Relaxed structures: AuCu2GaS4

Biaxial strain was applied to AuCu2GaS4 in the (001) plane. Positive strain is tensile. The atoms and the rest of the lattice relaxed, so that the only stress is the imposed one.

AuCu2GaS4 (I-42m), relaxed in PBEsol (GPAW) (doubtful: two programs disagree under PBEsol):
{"group": "I-42m", "cell": {"a": 5.364, "c": 10.552}, "sites": [["Au", "2a", 0, 0, 0], ["Cu", "4d", 0, 0.5, 0.25], ["Ga", "2b", 0, 0, 0.5], ["S", "8i", 0.2403, 0.2403, 0.6346]]}

AuCu2GaS4 (I-42m), relaxed in MS-PBEl (VASP):
{"group": "I-42m", "cell": {"a": 5.426, "c": 10.509}, "sites": [["Au", "2a", 0, 0, 0], ["Cu", "4d", 0, 0.5, 0.25], ["Ga", "2b", 0, 0, 0.5], ["S", "8i", 0.239, 0.239, 0.6322]]}

AuCu2GaS4 (I-42m), -2% biaxial strain in the (001) plane, relaxed in r2SCAN (VASP):
{"group": "I-42m", "cell": {"a": 5.291, "c": 10.798}, "sites": [["Au", "2a", 0, 0, 0], ["Cu", "4d", 0, 0.5, 0.25], ["Ga", "2b", 0, 0, 0.5], ["S", "8i", 0.2379, 0.2379, 0.6328]]}

AuCu2GaS4 (I-42m), -2% biaxial strain in the (001) plane, relaxed in PBEsol (GPAW):
{"group": "I-42m", "cell": {"a": 5.257, "c": 10.871}, "sites": [["Au", "2a", 0, 0, 0], ["Cu", "4d", 0, 0.5, 0.25], ["Ga", "2b", 0, 0, 0.5], ["S", "8i", 0.2407, 0.2407, 0.6344]]}

AuCu2GaS4 (I-42m), -1% biaxial strain in the (001) plane, relaxed in r2SCAN (VASP):
{"group": "I-42m", "cell": {"a": 5.345, "c": 10.64}, "sites": [["Au", "2a", 0, 0, 0], ["Cu", "4d", 0, 0.5, 0.25], ["Ga", "2b", 0, 0, 0.5], ["S", "8i", 0.2377, 0.2377, 0.6329]]}

AuCu2GaS4 (I-42m), -1% biaxial strain in the (001) plane, relaxed in PBEsol (GPAW):
{"group": "I-42m", "cell": {"a": 5.31, "c": 10.712}, "sites": [["Au", "2a", 0, 0, 0], ["Cu", "4d", 0, 0.5, 0.25], ["Ga", "2b", 0, 0, 0.5], ["S", "8i", 0.2405, 0.2405, 0.6345]]}

AuCu2GaS4 (I-42m), +1% biaxial strain in the (001) plane, relaxed in r2SCAN (VASP):
{"group": "I-42m", "cell": {"a": 5.453, "c": 10.324}, "sites": [["Au", "2a", 0, 0, 0], ["Cu", "4d", 0, 0.5, 0.25], ["Ga", "2b", 0, 0, 0.5], ["S", "8i", 0.2373, 0.2373, 0.6329]]}

AuCu2GaS4 (I-42m), +1% biaxial strain in the (001) plane, relaxed in PBEsol (GPAW):
{"group": "I-42m", "cell": {"a": 5.418, "c": 10.391}, "sites": [["Au", "2a", 0, 0, 0], ["Cu", "4d", 0, 0.5, 0.25], ["Ga", "2b", 0, 0, 0.5], ["S", "8i", 0.2402, 0.2402, 0.6347]]}

AuCu2GaS4 (I-42m), +2% biaxial strain in the (001) plane, relaxed in r2SCAN (VASP) (doubtful: two programs disagree under PBEsol):
{"group": "I-42m", "cell": {"a": 5.507, "c": 10.166}, "sites": [["Au", "2a", 0, 0, 0], ["Cu", "4d", 0, 0.5, 0.25], ["Ga", "2b", 0, 0, 0.5], ["S", "8i", 0.237, 0.237, 0.6329]]}

AuCu2GaS4 (I-42m), +2% biaxial strain in the (001) plane, relaxed in PBEsol (GPAW) (doubtful: two programs disagree under PBEsol):
{"group": "I-42m", "cell": {"a": 5.471, "c": 10.229}, "sites": [["Au", "2a", 0, 0, 0], ["Cu", "4d", 0, 0.5, 0.25], ["Ga", "2b", 0, 0, 0.5], ["S", "8i", 0.24, 0.24, 0.6348]]}

AuCu2GaS4 (I-42m), +2% biaxial strain in the (001) plane, relaxed in MS-PBEl (VASP):
{"group": "I-42m", "cell": {"a": 5.534, "c": 10.225}, "sites": [["Au", "2a", 0, 0, 0], ["Cu", "4d", 0, 0.5, 0.25], ["Ga", "2b", 0, 0, 0.5], ["S", "8i", 0.2386, 0.2386, 0.632]]}

AuCu2GaS4 (I-42m), +2% biaxial strain in the (001) plane, other dimensions held, relaxed in r2SCAN (VASP):
{"group": "I-42m", "cell": {"a": 5.507, "c": 10.481}, "sites": [["Au", "2a", 0, 0, 0], ["Cu", "4d", 0, 0.5, 0.25], ["Ga", "2b", 0, 0, 0.5], ["S", "8i", 0.237, 0.237, 0.6323]]}

AuCu2GaS4 (I-42m), +2% biaxial strain in the (001) plane, other dimensions held, relaxed in PBEsol (GPAW):
{"group": "I-42m", "cell": {"a": 5.471, "c": 10.551}, "sites": [["Au", "2a", 0, 0, 0], ["Cu", "4d", 0, 0.5, 0.25], ["Ga", "2b", 0, 0, 0.5], ["S", "8i", 0.2401, 0.2401, 0.6341]]}
